Crystal record: Sr3CaLi2 (P4/mmm)

This crystal was derived from Sr3CaZn2 (P4/mmm) by replacing Zn by Li.

Our DFT code relaxed the cell in r2SCAN, with our DFT code's soft PAW datasets, plane waves to 500 eV, Gaussian smearing of 0.1 eV. A copy was also relaxed with the hybrid HSE06 (our DFT code).

Computing times, on virtual CPUs of a shared AMD EPYC server
Method | k-points | One run
r2SCAN (our DFT code) | 10×10×3 | 32 s on 1 CPU
r2SCAN+D4 (our DFT code) | 10×10×3 | 35 s on 1 CPU
HSE06 (our DFT code) | 8×8×3 | 52 s on 4 CPUs
One run is the wall time to compute the 6-atom cell from scratch, at fixed geometry with those k-points, plus any analysis of its bands, orbitals and charges, which differs between methods.

The plasma energy is the unscreened one, from the bands' slopes on the Fermi surface, which was sampled on a fine grid of its own, and not on the k-mesh. It is not the plasmon's energy, which is shifted by transitions between bands. Among metals that have been measured, Drude fits to optical data mostly come within 10% of such values for simple and noble metals. They are up to about 40% lower for transition metals and their compounds, and lower still for strongly correlated ones. The mean over directions is a root mean square. The resistivity is only the part that phonons cause in a perfect, ordered crystal, by the Boltzmann equation with harmonic phonons and no thermal expansion. In tests, half of 74 compounds measured 1.1 to 2 times r2SCAN's value, or 1.2 to 2.1 times PBEsol's, in part from their defects. A quarter measured more, carbides often several times as much, and a few about a third less than was computed. The mean over directions is the inverse of the mean conductivity, and is near a polycrystal's value. HSE06 tends to make a metal's bands too wide and its moments too large, so a GGA is often nearer to measurement.

The crystal is tetragonal (P4/mmm). Its primitive cell in POSCAR format:
Sr3CaLi2
1.0
4.2191 0 0
0 4.2191 0
0 0 14.352
Ca Li Sr
1 2 3
Direct
0.5 0.5 0.5
0.5 0.5 0.1527
0.5 0.5 0.8473
0 0 0
0 0 0.3019
0 0 0.6981

At 0 K, r2SCAN finds no imaginary vibration in a supercell of 108 atoms.

Property | r2SCAN | HSE06
Formation energy (eV/atom) | 0.012 | 0.017
Volume per atom (Å³) | 42.58 | 43.09
Resistivity from phonons at 300 K (mean over directions), in μΩ cm | 15.4 | n/a
Drude plasma energy (mean over directions), in eV | 3.71 | n/a

It has no band gap in r2SCAN. It has none in HSE06 either. LDA in the program VASP disagrees on the volume per atom, giving 37.65 Å³. PBEsol in our DFT code disagrees on the resistivity from phonons at 300 K (mean over directions), giving 20.5 μΩ cm.